Relaxed structures: MoSeTe

In a sheet of MoSeTe, every Mo atom was replaced by Ti, W or Re. Each began in the structure of MoSeTe, and the atoms and the in-plane lattice relaxed within its symmetry.

A sheet of TiSeTe, held on the lattice of MoSeTe, relaxed in PBE (VASP):
3
Lattice="3.4365 0 0 -1.7183 2.9761 0 0 0 16.4879" pbc="T T F"
Se 0 1.984 6.506
Ti 1.718 0.992 8.057
Te 0 1.984 10.041
